Relaxed structures from a DFT study of B on O's site in LiTaO3 (R3c)

They can include metastable forms and reference structures, such as a clean host or a free molecule. Learned potentials proposed many of the starting structures, and made any amorphous part.

A periodic cell (BLi16O47Ta16, charge +1), relaxed in r2SCAN:
80
Lattice="5.1374 -8.8982 0 -5.1374 -8.8982 0 -5.1374 -2.9661 -9.201" pbc="T T T"
Li -5.127 -11.885 -9.144
Li -2.551 -7.436 -9.094
Ta -5.16 -14.806 -8.474
Ta -7.636 -10.407 -8.542
Ta -2.618 -10.373 -8.454
Ta -5.143 -5.985 -8.469
Li -5.133 -17.854 -7.854
O -4.188 -19.584 -7.752
O -7.031 -8.841 -7.592
O -4.416 -4.428 -7.563
O -4.159 -16.181 -7.538
O -6.773 -15.051 -7.462
O -1.663 -15.046 -7.457
O -4.482 -13.298 -7.509
O -6.684 -11.728 -7.532
O -4.242 -10.569 -7.487
O -1.923 -8.827 -7.498
O -4.154 -7.253 -7.457
O -1.58 -11.61 -7.38
Li -2.526 -4.479 -6.863
Li -2.577 -13.312 -6.832
Li -5.157 -8.899 -6.847
Ta -2.601 -16.323 -6.255
Ta 0.077 -11.946 -6.298
Ta -5.158 -11.879 -6.167
Ta -2.541 -7.448 -6.124
O -3.656 -17.872 -5.411
B 0.417 -9.856 -5.389
O -3.217 -14.815 -5.213
O -6.152 -13.196 -5.202
O -1.006 -13.105 -5.177
O -3.506 -12.079 -5.212
O -5.8 -10.358 -5.198
O -3.608 -8.751 -5.194
O -6.165 -7.692 -5.195
O -3.227 -5.901 -5.187
O -3.468 -3.19 -5.206
O -0.968 -7.624 -5.066
Li -0.035 -14.847 -4.591
Li 0.015 -5.925 -4.561
Li -2.475 -1.6 -4.464
Li -2.758 -10.402 -4.438
Ta -2.577 -13.354 -3.893
Ta -5.179 -8.919 -3.866
Ta -2.587 -4.48 -3.871
Ta -0.146 -8.78 -3.587
O -1.686 -18.021 -2.897
O -1.576 -14.669 -2.916
O -4.225 -13.486 -2.894
O 0.903 -13.54 -2.907
O -1.933 -11.808 -2.925
O -4.202 -10.264 -2.891
O -1.839 -9.139 -2.939
O -4.536 -7.379 -2.921
O 0.801 -7.221 -2.925
O -1.557 -5.774 -2.898
O -1.976 -2.907 -2.9
O 0.917 -10.156 -2.782
Li -2.52 -16.307 -2.26
Li -0.017 -11.854 -2.288
Li -0.07 -2.974 -2.3
Li -2.645 -7.415 -2.236
Ta -0.016 -14.823 -1.613
Ta -2.625 -10.461 -1.554
Ta 0.041 -5.893 -1.587
Ta 2.562 -10.393 -1.536
O -3.175 -8.867 -0.684
O -0.957 -7.295 -0.696
O -0.998 -16.108 -0.559
O -0.644 -13.331 -0.566
O -3.59 -11.774 -0.581
O 1.557 -11.712 -0.587
O -0.957 -10.614 -0.596
O 1.949 -8.837 -0.554
O -3.503 -6.144 -0.639
O -0.674 -4.39 -0.596
O -0.937 -1.679 -0.564
O 1.639 -6.096 -0.547
Li -5.065 -8.862 -0.065
Li -2.588 -4.479 -0.031

A periodic cell (BLi16O47Ta16, atomic moments summing to 0.6 μB), relaxed in r2SCAN:
80
Lattice="5.1374 -8.8982 0 -5.1374 -8.8982 0 -5.1374 -2.9661 -9.201" pbc="T T T"
Li -5.183 -11.898 -9.182
Li -7.67 -7.397 -9.17
Li -5.094 -3.025 -9.153
Ta -5.131 -14.825 -8.462
Ta -2.597 -10.545 -8.518
Ta -7.648 -10.385 -8.481
Ta -5.113 -5.998 -8.475
Li -5.018 -17.852 -7.929
O -4.157 -19.564 -7.595
O -1.603 -11.852 -7.602
O -4.475 -4.406 -7.587
O -4.096 -16.162 -7.535
O -6.759 -15.153 -7.497
O -1.607 -15.059 -7.493
O -4.498 -13.31 -7.482
O -6.677 -11.733 -7.512
O -4.199 -10.572 -7.462
O -7.021 -8.864 -7.48
O -4.029 -7.282 -7.514
O -1.619 -9.247 -7.003
Li -7.696 -13.383 -6.923
Li -5.092 -8.866 -6.857
Li -2.56 -13.415 -6.849
Ta -2.581 -16.332 -6.161
Ta 0.024 -11.913 -6.233
Ta -5.152 -11.852 -6.15
Ta -2.508 -7.416 -6.052
B -0.953 -9.894 -5.88
O -3.187 -14.757 -5.223
O -6.166 -13.173 -5.192
O -1.009 -13.168 -5.179
O -3.527 -12.061 -5.163
O -5.807 -10.33 -5.181
O -3.616 -8.714 -5.164
O -6.059 -7.603 -5.177
O -3.249 -5.877 -5.19
O -3.521 -3.129 -5.163
O -3.513 -17.604 -5.136
O -0.923 -7.317 -5.056
Li -0.032 -14.814 -4.615
Li 2.523 -10.371 -4.574
Li -5.055 -14.733 -4.486
Li -2.722 -10.363 -4.403
Ta -0.066 -8.906 -3.989
Ta -2.556 -13.328 -3.88
Ta -5.175 -8.887 -3.862
Ta -2.576 -4.45 -3.871
O 0.959 -10.224 -2.957
O -1.672 -17.968 -2.87
O -1.579 -14.673 -2.88
O -4.197 -13.537 -2.889
O 0.908 -13.532 -2.882
O -1.907 -11.8 -2.915
O -4.161 -10.217 -2.898
O -1.67 -9.117 -2.9
O -4.493 -7.375 -2.864
O 0.617 -7.301 -2.922
O -1.923 -2.899 -2.919
O -1.602 -5.709 -2.825
Li -2.629 -16.314 -2.406
Li -0.01 -11.828 -2.278
Li -2.531 -7.433 -2.261
Li 0.011 -2.976 -2.217
Ta 0.002 -14.827 -1.611
Ta -2.567 -10.358 -1.58
Ta 2.558 -10.429 -1.623
Ta 0.055 -5.975 -1.584
O -3.579 -11.696 -0.632
O 1.539 -11.71 -0.625
O -0.94 -10.612 -0.574
O 1.889 -8.864 -0.604
O -3.19 -8.828 -0.641
O -0.98 -7.279 -0.615
O -0.613 -4.416 -0.597
O -0.967 -1.729 -0.62
O -0.966 -16.082 -0.475
O -0.648 -13.347 -0.543
O -3.531 -6.108 -0.528
O 1.679 -6.125 -0.52
Li -2.595 -13.268 -0.053

A periodic cell (BLi38O113Ta38, charge -3), relaxed in r2SCAN:
190
Lattice="7.706 10.3812 4.6005 12.8434 -1.483 -4.6005 -5.1374 11.8642 -4.6005" pbc="T T T"
O 6.223 10.201 -7.739
O 8.667 11.555 -7.638
O 8.416 8.874 -7.543
Li 7.875 13.29 -7.299
Li 5.149 8.8 -6.867
Li 10.229 8.928 -6.865
Ta 10.258 5.929 -6.187
Ta 2.526 10.378 -6.187
Ta 7.565 10.528 -6.226
Ta 10.294 14.831 -6.193
B 6.546 12.279 -5.772
O 12.233 3.04 -5.255
O 11.944 14.612 -5.251
O 9.67 16.39 -5.251
O 9.284 4.592 -5.207
O 6.791 5.705 -5.228
O 11.91 5.734 -5.215
O 4.488 7.434 -5.235
O 9.599 7.443 -5.224
O 1.56 9.049 -5.226
O 6.643 9.079 -5.224
O 11.803 9.055 -5.247
O 4.136 10.144 -5.176
O -0.917 10.165 -5.24
O 9.273 10.192 -5.208
O 1.901 11.919 -5.231
O 12.193 11.89 -5.231
O 9.293 13.549 -5.223
O 4.026 13.559 -5.206
O 11.867 17.971 -5.214
O 11.884 0.183 -5.146
O 6.844 14.975 -5.006
Li 10.277 2.922 -4.587
Li 2.579 7.423 -4.559
Li 7.67 7.43 -4.628
Li 12.825 7.439 -4.558
Li -5.067 11.788 -4.571
Li 0 11.819 -4.574
Li 10.207 11.867 -4.591
Li 12.852 16.304 -4.554
Li 7.823 16.457 -4.502
Li 4.895 11.834 -4.433
Ta 7.534 13.268 -4.193
Ta 12.826 4.475 -3.871
Ta -0.028 8.828 -3.914
Ta 5.149 8.895 -3.905
Ta 10.215 8.942 -3.933
Ta -2.525 13.313 -3.941
Ta 12.852 13.301 -3.889
Ta 2.528 13.366 -3.874
Ta 10.289 17.813 -3.892
Ta 15.441 17.797 -3.866
Ta 7.755 4.399 -3.836
Ta 10.446 -0.06 -3.652
O 10.968 1.78 -3.182
O 5.785 1.551 -2.955
O 13.874 3.139 -2.961
O 8.681 12.058 -2.987
O 3.556 3.112 -2.935
O 8.736 3.143 -2.854
O 6.06 4.249 -2.92
O 11.252 4.263 -2.853
O 3.224 5.962 -2.912
O 8.355 5.975 -2.918
O 13.508 6.004 -2.94
O 0.995 7.564 -2.908
O 6.13 7.556 -2.929
O 11.271 7.611 -2.942
O -1.664 8.683 -2.917
O 3.472 8.663 -2.94
O 8.599 8.696 -2.921
O 13.772 8.714 -2.935
O 0.633 10.415 -2.935
O 5.737 10.412 -2.893
O 10.9 10.436 -2.949
O 16.073 10.428 -2.913
O -1.558 12.002 -2.946
O 3.527 12.024 -2.918
O 13.858 12.014 -2.921
O 6.018 13.133 -2.899
O 11.195 13.143 -2.939
O 16.343 13.139 -2.884
O 0.876 13.152 -2.922
O -1.931 14.861 -2.942
O 3.211 14.869 -2.917
O 8.342 14.9 -2.883
O 13.482 14.85 -2.928
O 16.415 16.419 -2.929
O 0.988 16.454 -2.923
O 11.281 16.478 -2.936
O 3.466 17.572 -2.94
O 8.636 17.599 -2.941
O 13.778 17.551 -2.928
O 10.924 19.347 -2.931
O 8.731 -0.195 -2.849
O 6.109 16.52 -2.831
Li 7.681 10.419 -2.354
Li 5.139 5.932 -2.267
Li 15.423 5.94 -2.258
Li 2.568 10.36 -2.287
Li 12.82 10.403 -2.27
Li -0.022 14.826 -2.254
Li 5.14 14.826 -2.271
Li 10.243 14.816 -2.317
Li 7.681 19.24 -2.293
Li 7.733 1.51 -2.237
Li 0.016 5.916 -2.243
Li 10.266 5.868 -2.242
Li 15.393 14.807 -2.234
Ta 10.175 11.885 -1.669
Ta 0.002 2.962 -1.586
Ta 5.123 2.987 -1.61
Ta 2.58 7.421 -1.581
Ta 7.7 7.411 -1.598
Ta 12.827 7.438 -1.612
Ta 18.005 7.446 -1.555
Ta 0.005 11.828 -1.607
Ta 5.148 11.902 -1.59
Ta 7.747 16.198 -1.643
Ta 2.56 16.311 -1.58
Ta 12.864 16.282 -1.58
Ta 5.158 20.699 -1.625
Ta 10.48 2.752 -1.528
Ta 15.477 11.839 -1.535
O 1.957 0.032 -0.692
O 4.152 1.614 -0.663
O 11.88 11.644 -0.657
O 1.697 20.498 -0.684
O 1.655 2.766 -0.635
O 6.733 2.777 -0.601
O 9.698 4.442 -0.605
O 4.469 4.499 -0.639
O 1.575 6.101 -0.631
O 6.702 6.07 -0.637
O 11.851 6.133 -0.612
O 4.229 7.214 -0.626
O 9.335 7.194 -0.631
O 14.492 7.22 -0.639
O 1.927 8.944 -0.614
O 7.038 8.928 -0.613
O 12.196 8.96 -0.642
O 17.411 8.95 -0.56
O 4.122 10.547 -0.623
O 9.24 10.539 -0.65
O 14.412 10.529 -0.627
O 17.063 11.578 -0.57
O 1.639 11.654 -0.622
O 6.773 11.66 -0.617
O 4.462 13.393 -0.593
O 9.619 13.4 -0.635
O 14.789 13.378 -0.597
O 1.573 14.965 -0.625
O 6.7 14.973 -0.586
O 11.847 14.963 -0.627
O 4.208 16.089 -0.612
O 9.379 16.127 -0.6
O 1.908 17.814 -0.633
O 7.086 17.843 -0.615
O 4.151 19.391 -0.647
Li 7.757 4.417 -0.025
Li 2.555 4.469 0.036
Li 5.128 8.9 0.04
Li 10.28 8.868 0.019
Li 15.456 8.921 0.022
Li 7.711 13.335 0.019
Li 12.837 13.326 -0.009
Li 5.169 17.759 -0.012
Li 2.555 13.338 0.072
Ta 10.251 5.845 0.669
Ta 5.155 5.932 0.717
Ta 2.593 10.386 0.713
Ta 7.703 10.366 0.703
Ta 12.813 10.421 0.674
Ta 5.139 14.821 0.73
Ta 10.271 14.837 0.703
O 10.902 7.461 1.636
O 11.192 10.163 1.649
O 3.501 5.735 1.663
O 5.784 7.459 1.663
O 8.695 9.049 1.663
O 3.586 9.07 1.697
O 13.852 9.089 1.659
O 6.06 10.188 1.689
O 8.342 11.905 1.67
O 6.121 13.488 1.709
O 8.624 14.613 1.661
O 5.79 16.346 1.692
Li 7.692 7.403 2.347
Li 10.268 11.823 2.305
Li 5.131 11.856 2.486

A periodic cell (BLi38O113Ta38, charge -1), relaxed in r2SCAN:
190
Lattice="7.706 10.3812 4.6005 12.8434 -1.483 -4.6005 -5.1374 11.8642 -4.6005" pbc="T T T"
Li 7.687 10.354 -8.962
O 8.353 8.913 -7.538
O 6.081 10.559 -7.438
O 8.582 11.627 -7.389
Li 5.142 8.813 -7.094
Li 7.719 13.382 -6.971
Li 10.211 8.939 -6.828
Ta 10.274 5.931 -6.165
Ta 2.49 10.37 -6.219
Ta 10.26 14.794 -6.176
Ta 7.553 10.258 -5.944
O 6.709 8.556 -5.58
O 1.498 9.038 -5.256
O 4.083 13.542 -5.274
O 12.209 3.012 -5.218
O 9.278 4.599 -5.217
O 6.78 5.671 -5.237
O 11.933 5.727 -5.221
O 4.49 7.447 -5.245
O 9.651 7.434 -5.182
O 11.903 9.036 -5.203
O 4.089 10.106 -5.216
O 9.41 10.115 -5.193
O -0.943 10.183 -5.21
O 1.913 11.901 -5.22
O 12.198 11.894 -5.217
O 9.208 13.449 -5.233
O 6.777 14.489 -5.234
O 11.906 14.603 -5.212
O 9.603 16.32 -5.21
O 11.823 17.943 -5.235
Li 4.818 11.859 -4.887
Li 10.291 2.961 -4.569
Li 7.761 7.268 -4.571
Li 12.876 7.404 -4.566
Li 2.624 7.486 -4.566
Li 10.252 11.823 -4.575
Li 7.68 16.281 -4.562
Li 12.86 16.305 -4.577
Li -0.031 11.88 -4.546
Ta 5.38 8.973 -4.16
B 6.68 10.906 -4.186
Ta 10.263 -0.034 -3.864
Ta 7.69 4.429 -3.878
Ta 12.921 4.479 -3.932
Ta -0.01 8.906 -3.867
Ta 10.298 8.936 -3.889
Ta 12.848 13.328 -3.875
Ta 2.559 13.369 -3.885
Ta 10.248 17.775 -3.894
Ta 15.43 17.798 -3.863
Ta -2.666 13.304 -3.787
Ta 7.707 13.344 -3.831
O 6.244 7.68 -2.971
O 5.947 10.637 -2.976
O 3.613 12.044 -2.958
O 13.722 17.494 -3.036
O 10.896 19.315 -2.95
O 8.587 -0.204 -2.927
O 5.78 1.513 -2.889
O 10.923 1.507 -2.922
O 3.572 3.12 -2.906
O 8.726 3.113 -2.937
O 13.875 3.124 -2.942
O 6.058 4.23 -2.914
O 11.247 4.223 -2.918
O 3.246 5.971 -2.912
O 8.343 5.971 -2.93
O 13.518 5.989 -2.925
O 1.037 7.601 -2.94
O 11.322 7.558 -2.925
O -1.653 8.696 -2.908
O 3.624 8.679 -2.931
O 8.711 8.701 -2.855
O 13.8 8.698 -2.916
O 0.662 10.437 -2.934
O 10.966 10.44 -2.887
O 16.081 10.431 -2.929
O -1.567 12.012 -2.897
O 13.861 12.002 -2.928
O 0.923 13.145 -2.92
O 11.217 13.149 -2.895
O 16.338 13.153 -2.902
O -1.941 14.845 -2.885
O 13.497 14.844 -2.92
O 3.231 14.876 -2.931
O 8.36 14.867 -2.899
O 16.424 16.445 -2.917
O 1.012 16.459 -2.931
O 6.155 16.471 -2.927
O 11.254 16.454 -2.923
O 3.499 17.572 -2.938
O 8.616 17.579 -2.91
O 8.774 12.072 -2.848
O 6.083 13.236 -2.837
Li 2.659 10.362 -2.363
Li 7.707 1.495 -2.266
Li 10.291 5.931 -2.293
Li 15.422 5.93 -2.272
Li 0.056 5.953 -2.253
Li 5.172 5.98 -2.298
Li 12.869 10.373 -2.255
Li -0.009 14.821 -2.263
Li 15.409 14.823 -2.256
Li 7.673 19.259 -2.255
Li 7.863 10.368 -2.161
Li 10.281 14.821 -2.239
Li 5.132 14.882 -2.245
Ta 2.681 7.514 -1.673
Ta -0.005 2.954 -1.554
Ta 10.291 2.983 -1.626
Ta 7.704 7.43 -1.59
Ta 12.824 7.415 -1.591
Ta 17.985 7.394 -1.582
Ta 15.421 11.843 -1.571
Ta 0.022 11.851 -1.572
Ta 10.306 11.876 -1.554
Ta 2.57 16.309 -1.577
Ta 7.699 16.325 -1.553
Ta 12.836 16.307 -1.598
Ta 5.116 20.767 -1.564
Ta 5.099 2.941 -1.545
Ta 5.134 11.941 -1.541
O 1.959 8.986 -0.652
O 4.177 10.553 -0.655
O 1.934 17.834 -0.666
O 1.899 0.036 -0.578
O 4.103 1.648 -0.589
O 1.62 2.737 -0.563
O 6.77 2.773 -0.608
O 4.481 4.495 -0.603
O 9.663 4.489 -0.63
O 1.586 6.146 -0.641
O 6.699 6.1 -0.634
O 11.856 6.083 -0.615
O 4.245 7.207 -0.605
O 9.364 7.193 -0.62
O 14.488 7.186 -0.631
O 17.336 8.925 -0.607
O 7.081 8.97 -0.619
O 12.195 8.954 -0.626
O 14.413 10.527 -0.613
O 19.54 10.528 -0.598
O 9.284 10.553 -0.598
O 1.675 11.688 -0.618
O 6.782 11.691 -0.571
O 11.965 11.682 -0.596
O 17.062 11.653 -0.618
O 4.461 13.432 -0.599
O 9.649 13.399 -0.592
O 14.766 13.367 -0.608
O 1.567 14.98 -0.628
O 6.705 14.991 -0.602
O 11.835 14.985 -0.628
O 4.226 16.108 -0.616
O 9.345 16.115 -0.598
O 7.032 17.841 -0.606
O 4.125 19.418 -0.636
O 1.631 20.549 -0.606
Li 2.56 4.461 0.022
Li 7.717 4.458 0.025
Li 5.157 8.902 0.023
Li 10.267 8.889 0.036
Li 15.398 8.873 0.01
Li 5.122 17.796 0.048
Li 2.56 13.361 0.065
Li 7.725 13.362 0.064
Li 12.852 13.364 0.059
Ta 5.135 5.92 0.723
Ta 10.281 5.94 0.716
Ta 2.579 10.382 0.702
Ta 7.703 10.396 0.744
Ta 12.823 10.393 0.724
Ta 10.282 14.838 0.735
Ta 5.145 14.853 0.753
O 3.502 5.702 1.709
O 5.792 7.454 1.685
O 10.913 7.468 1.683
O 13.799 9.022 1.657
O 3.588 9.061 1.658
O 8.701 9.056 1.69
O 6.056 10.176 1.69
O 11.181 10.183 1.692
O 8.366 11.915 1.706
O 6.137 13.506 1.696
O 8.64 14.614 1.702
O 5.816 16.364 1.69
Li 7.713 7.391 2.34
Li 5.137 11.86 2.353
Li 10.276 11.871 2.395

A periodic cell (BLi38O113Ta38, charge +1), relaxed in r2SCAN:
190
Lattice="7.706 10.3812 4.6005 12.8434 -1.483 -4.6005 -5.1374 11.8642 -4.6005" pbc="T T T"
O 8.404 8.933 -7.641
O 6.127 10.362 -7.625
O 8.673 11.595 -7.579
O 6.146 12.969 -6.96
Li 5.115 8.848 -6.852
Li 10.336 8.871 -6.889
Ta 7.788 10.23 -6.268
Ta 10.269 5.957 -6.189
Ta 2.574 10.393 -6.175
Ta 10.249 14.804 -6.164
B 6.839 12.328 -5.939
O 12.203 2.968 -5.173
O 9.266 4.627 -5.228
O 6.795 5.71 -5.197
O 11.904 5.712 -5.203
O 4.517 7.477 -5.228
O 9.617 7.487 -5.243
O 1.581 9.067 -5.215
O 6.707 9.105 -5.191
O 11.842 9.052 -5.215
O -0.907 10.183 -5.215
O 4.211 10.189 -5.201
O 9.369 10.22 -5.198
O 1.927 11.925 -5.214
O 12.21 11.896 -5.197
O 4.113 13.537 -5.192
O 9.259 13.502 -5.187
O 11.91 14.601 -5.217
O 9.648 16.363 -5.217
O 11.848 17.955 -5.217
O 11.868 0.239 -5.104
O 6.735 14.866 -5.059
Li 10.252 3.045 -4.668
Li 2.581 7.416 -4.57
Li 12.836 7.418 -4.556
Li 0.019 11.848 -4.556
Li 10.26 11.879 -4.567
Li 12.815 16.283 -4.556
Li 7.703 7.404 -4.531
Li 7.745 16.397 -4.513
Li 4.946 11.877 -4.386
Ta 10.265 -0.201 -3.936
Ta 7.747 4.421 -3.856
Ta 12.852 4.458 -3.885
Ta 0.016 8.893 -3.885
Ta 5.135 8.905 -3.868
Ta 10.274 8.911 -3.872
Ta -2.504 13.325 -3.884
Ta 12.847 13.333 -3.863
Ta 2.544 13.359 -3.87
Ta 7.68 13.379 -3.897
Ta 15.406 17.743 -3.927
Ta 10.276 17.799 -3.866
Li 12.982 1.441 -3.429
O 13.874 3.12 -2.957
O 8.668 -0.18 -2.89
O 5.794 1.544 -2.928
O 3.569 3.127 -2.92
O 8.794 3.087 -2.943
O 11.205 4.125 -2.924
O 6.084 4.236 -2.91
O 3.218 5.98 -2.917
O 8.37 5.966 -2.902
O 13.471 5.971 -2.907
O 1.012 7.575 -2.916
O 6.148 7.58 -2.923
O 11.277 7.573 -2.926
O -1.636 8.685 -2.919
O 3.488 8.69 -2.912
O 8.626 8.685 -2.922
O 13.763 8.689 -2.913
O 0.659 10.428 -2.911
O 5.771 10.439 -2.911
O 10.916 10.429 -2.908
O 16.072 10.418 -2.892
O -1.536 11.996 -2.92
O 3.561 12.034 -2.915
O 8.673 12.019 -2.946
O 13.869 12.039 -2.894
O 6.042 13.1 -2.941
O 11.188 13.143 -2.915
O 16.357 13.129 -2.892
O 0.908 13.155 -2.903
O -1.918 14.862 -2.904
O 3.217 14.889 -2.909
O 13.487 14.88 -2.914
O 8.337 14.965 -2.941
O 1.005 16.466 -2.925
O 6.107 16.522 -2.866
O 11.288 16.489 -2.909
O 16.427 16.456 -2.939
O 3.479 17.606 -2.906
O 8.627 17.624 -2.92
O 13.791 17.587 -2.907
O 10.921 19.349 -2.93
Li 7.749 1.492 -2.261
Li 5.149 5.938 -2.276
Li 10.289 5.938 -2.261
Li 0.014 5.959 -2.271
Li 2.571 10.384 -2.256
Li 7.698 10.387 -2.277
Li 12.85 10.397 -2.258
Li 5.148 14.829 -2.271
Li 10.261 14.844 -2.285
Li 7.723 19.294 -2.254
Li 15.396 5.916 -2.246
Li -0.013 14.836 -2.23
Li 15.416 14.817 -2.247
Ta 0.02 2.978 -1.648
Ta 5.152 2.963 -1.6
Ta 18.007 7.329 -1.639
Ta 2.568 7.422 -1.576
Ta 7.708 7.409 -1.571
Ta 12.83 7.421 -1.57
Ta 0.015 11.853 -1.562
Ta 10.253 11.874 -1.593
Ta 2.572 16.293 -1.583
Ta 7.716 16.307 -1.583
Ta 12.873 16.311 -1.569
Ta 5.154 20.76 -1.573
Ta 10.297 3.037 -1.461
Ta 5.134 11.867 -1.548
Ta 15.457 11.853 -1.542
O 1.95 0.058 -0.652
O 1.658 20.53 -0.664
O 4.145 1.633 -0.642
O 1.602 2.77 -0.558
O 6.775 2.775 -0.605
O 4.481 4.494 -0.627
O 9.574 4.537 -0.604
O 1.55 6.091 -0.63
O 6.695 6.091 -0.628
O 11.811 6.1 -0.623
O 4.212 7.201 -0.617
O 9.344 7.235 -0.6
O 14.483 7.197 -0.626
O 1.923 8.943 -0.607
O 7.051 8.947 -0.613
O 17.328 8.924 -0.632
O 12.202 8.956 -0.62
O 4.131 10.535 -0.612
O 14.42 10.539 -0.615
O 9.255 10.551 -0.622
O 1.663 11.659 -0.603
O 6.779 11.667 -0.601
O 11.906 11.659 -0.624
O 4.489 13.404 -0.615
O 9.62 13.405 -0.624
O 14.796 13.385 -0.599
O 1.565 14.992 -0.609
O 6.702 14.989 -0.617
O 11.85 14.992 -0.61
O 4.21 16.11 -0.601
O 9.363 16.114 -0.614
O 1.901 17.835 -0.631
O 7.081 17.864 -0.615
O 4.148 19.418 -0.648
O 17.096 11.663 -0.543
Li 2.561 4.457 0.035
Li 5.125 8.888 0.002
Li 10.278 8.922 0.032
Li 15.355 8.867 0.031
Li 7.706 13.349 -0.009
Li 12.857 13.342 0.014
Li 5.167 17.798 0.018
Li 2.617 22.21 -0.006
Li 7.679 4.469 0.059
Li 2.569 13.353 0.065
Ta 5.11 5.889 0.704
Ta 2.566 10.378 0.736
Ta 7.704 10.358 0.717
Ta 12.841 10.394 0.716
Ta 5.142 14.848 0.724
Ta 10.297 14.841 0.709
Ta 10.271 5.97 0.756
O 3.493 5.719 1.689
O 5.791 7.452 1.657
O 10.949 7.491 1.673
O 3.572 9.043 1.677
O 8.716 9.057 1.677
O 13.862 9.08 1.678
O 6.059 10.184 1.694
O 11.202 10.174 1.671
O 8.354 11.898 1.702
O 6.138 13.494 1.683
O 8.63 14.637 1.688
O 5.798 16.356 1.696
Li 7.723 7.413 2.313
Li 10.293 11.836 2.322
Li 5.136 11.859 2.292
